Computed properties of ScInGeO (R-3m)

This crystal was derived from ScAlCO (R-3m) by replacing C by Ge, then replacing Al by In.

Method
Structure relaxed by r2SCAN in the program VASP. Relaxed separately: PBEsol (VASP).

Computing times, on virtual CPUs of a shared Intel Xeon server
Method | k-points | One run
r2SCAN (VASP) | 10×10×10 | 4.2 min on 8 CPUs
PBEsol (VASP) | 10×10×10 | 3.1 min on 4 CPUs
LAK (VASP) | 10×10×10 | 8.4 min on 4 CPUs
One run is the wall time to compute the 8-atom cell from scratch, at fixed geometry with those k-points, plus any analysis of its bands, orbitals and charges, which differs between methods.

A machine-learned potential finds that this structure, once disturbed, distorts and gains at least 249 meV per atom. The density of states is a broadened average over interpolated bands, and can be 20% or more from the value at the Fermi level itself.

Structure
The crystal is trigonal (R-3m). Its primitive cell in extended XYZ format, in Å:
8
Lattice="-3.8938 0 0 -1.9469 -3.3721 0 1.9469 1.124 11.3867" pbc="T T T"
Ge -1.947 -1.124 9.793
Ge -1.947 -1.124 1.593
O 0 0 6.436
O -3.894 -2.248 4.951
In -3.894 -2.248 2.838
In 0 0 8.548
Sc 0 0 0
Sc -1.947 -1.124 5.693

Properties
Property | r2SCAN | PBEsol
Formation energy (eV/atom) | −1.204 | −1.092
Volume per atom (Å³) | 18.69 | 18.32
Density of states at E_F (states/eV per atom) | 0.34 | 0.33

It has no band gap in r2SCAN, and the states at the Fermi level are mainly Sc d. The machine-learned potential MACE-MPA-0 has no result, as its cell changes shape by over a third as it relaxes.